Relaxed structures: SnPtS3Se

A uniaxial stress strained SnPtS3Se along [001]. Positive strain is tensile. Indices refer to the conventional cell of the ordered crystal (Cm). The atoms and the rest of the lattice relaxed, so that the only stress is the imposed one.

SnPtS3Se (Cm), +1% uniaxial strain along [001], relaxed in r2SCAN+D3(BJ):
{"group": "Cm", "cell": {"a": 13.098, "b": 3.629, "c": 6.35, "beta": 117.96}, "sites": [["Pt", "2a", 0.4986, 0.5, 0.0007], ["S", "2a", 0.1091, 0.5, 0.2537], ["S", "2a", 0.3779, 0.5, 0.1951], ["S", "2a", 0.3882, 0, 0.7443], ["Se", "2a", 0.1294, 0, 0.8124], ["Sn", "2a", 0.4968, 0, 0.4939]]}

SnPtS3Se (Cm), +1% uniaxial strain along [001], relaxed in rVV10:
{"group": "Cm", "cell": {"a": 12.929, "b": 3.709, "c": 6.507, "beta": 119.11}, "sites": [["Pt", "2a", 0.0016, 0, 0.9995], ["S", "2a", 0.1165, 0.5, 0.2596], ["S", "2a", 0.1268, 0, 0.8101], ["S", "2a", 0.3866, 0, 0.7429], ["Se", "2a", 0.3652, 0.5, 0.1814], ["Sn", "2a", 0.0032, 0.5, 0.5064]]}

SnPtS3Se (Cm), +1% uniaxial strain along [001], relaxed in HSE06+D3(BJ):
{"group": "Cm", "cell": {"a": 12.583, "b": 3.593, "c": 6.29, "beta": 118.64}, "sites": [["Pt", "2a", 0.4984, 0.5, 0.0004], ["S", "2a", 0.1134, 0.5, 0.2571], ["S", "2a", 0.3735, 0.5, 0.1927], ["S", "2a", 0.3838, 0, 0.7401], ["Se", "2a", 0.1342, 0, 0.8159], ["Sn", "2a", 0.4967, 0, 0.4938]]}

SnPtS3Se (Cm), +2% uniaxial strain along [001], relaxed in r2SCAN+D3(BJ):
{"group": "Cm", "cell": {"a": 13.046, "b": 3.623, "c": 6.412, "beta": 118.14}, "sites": [["Pt", "2a", 0.0014, 0, 0.9993], ["S", "2a", 0.1121, 0.5, 0.2557], ["S", "2a", 0.1221, 0, 0.8052], ["S", "2a", 0.3906, 0, 0.7461], ["Se", "2a", 0.3707, 0.5, 0.1873], ["Sn", "2a", 0.0032, 0.5, 0.5063]]}

SnPtS3Se (Cm), +2% uniaxial strain along [001], relaxed in rVV10:
{"group": "Cm", "cell": {"a": 12.873, "b": 3.704, "c": 6.571, "beta": 119.32}, "sites": [["Pt", "2a", 0.0016, 0, 0.9994], ["S", "2a", 0.1169, 0.5, 0.2596], ["S", "2a", 0.127, 0, 0.8105], ["S", "2a", 0.3861, 0, 0.7427], ["Se", "2a", 0.3652, 0.5, 0.1811], ["Sn", "2a", 0.0032, 0.5, 0.5067]]}

SnPtS3Se (Cm), +2% uniaxial strain along [001], relaxed in HSE06+D3(BJ):
{"group": "Cm", "cell": {"a": 12.531, "b": 3.587, "c": 6.352, "beta": 118.83}, "sites": [["Pt", "2a", 0.0016, 0, 0.9996], ["S", "2a", 0.1165, 0.5, 0.26], ["S", "2a", 0.1264, 0, 0.8076], ["S", "2a", 0.3862, 0, 0.7427], ["Se", "2a", 0.3659, 0.5, 0.1838], ["Sn", "2a", 0.0033, 0.5, 0.5064]]}

SnPtS3Se (Cm), +3% uniaxial strain along [001], relaxed in r2SCAN+D3(BJ):
{"group": "Cm", "cell": {"a": 12.998, "b": 3.617, "c": 6.475, "beta": 118.35}, "sites": [["Pt", "2a", 0.4986, 0.5, 0.0007], ["S", "2a", 0.1098, 0.5, 0.2541], ["S", "2a", 0.378, 0.5, 0.1945], ["S", "2a", 0.3877, 0, 0.7442], ["Se", "2a", 0.1292, 0, 0.813], ["Sn", "2a", 0.4968, 0, 0.4935]]}

SnPtS3Se (Cm), +3% uniaxial strain along [001], relaxed in rVV10:
{"group": "Cm", "cell": {"a": 12.821, "b": 3.7, "c": 6.635, "beta": 119.61}, "sites": [["Pt", "2a", 0.0016, 0, 0.9994], ["S", "2a", 0.1174, 0.5, 0.2597], ["S", "2a", 0.1271, 0, 0.8111], ["S", "2a", 0.3856, 0, 0.7422], ["Se", "2a", 0.3652, 0.5, 0.1805], ["Sn", "2a", 0.0032, 0.5, 0.507]]}

SnPtS3Se (Cm), +3% uniaxial strain along [001], relaxed in HSE06+D3(BJ):
{"group": "Cm", "cell": {"a": 12.479, "b": 3.582, "c": 6.415, "beta": 119.06}, "sites": [["Pt", "2a", 0.0017, 0, 0.9995], ["S", "2a", 0.1168, 0.5, 0.2601], ["S", "2a", 0.1265, 0, 0.8079], ["S", "2a", 0.3859, 0, 0.7424], ["Se", "2a", 0.366, 0.5, 0.1834], ["Sn", "2a", 0.0033, 0.5, 0.5066]]}

SnPtS3Se (Cm), +3% uniaxial strain along [001], other dimensions held, relaxed in r2SCAN+D3(BJ):
{"group": "Cm", "cell": {"a": 13.229, "b": 3.635, "c": 6.477, "beta": 118.45}, "sites": [["Pt", "2a", 0.0013, 0, 0.9993], ["S", "2a", 0.1102, 0.5, 0.2552], ["S", "2a", 0.12, 0, 0.8059], ["S", "2a", 0.3923, 0, 0.7465], ["Se", "2a", 0.3729, 0.5, 0.1868], ["Sn", "2a", 0.0032, 0.5, 0.5065]]}

SnPtS3Se (Cm), +3% uniaxial strain along [001], other dimensions held, relaxed in rVV10:
{"group": "Cm", "cell": {"a": 13.083, "b": 3.715, "c": 6.637, "beta": 119.69}, "sites": [["Pt", "2a", 0.0016, 0, 0.9994], ["S", "2a", 0.1151, 0.5, 0.2591], ["S", "2a", 0.1248, 0, 0.8117], ["S", "2a", 0.3879, 0, 0.7429], ["Se", "2a", 0.3675, 0.5, 0.18], ["Sn", "2a", 0.0031, 0.5, 0.5069]]}

SnPtS3Se (Cm), +3% uniaxial strain along [001], other dimensions held, relaxed in HSE06+D3(BJ):
{"group": "Cm", "cell": {"a": 12.729, "b": 3.599, "c": 6.416, "beta": 119.2}, "sites": [["Pt", "2a", 0.0016, 0, 0.9995], ["S", "2a", 0.1145, 0.5, 0.2596], ["S", "2a", 0.1242, 0, 0.8085], ["S", "2a", 0.3881, 0, 0.7429], ["Se", "2a", 0.3683, 0.5, 0.183], ["Sn", "2a", 0.0033, 0.5, 0.5064]]}
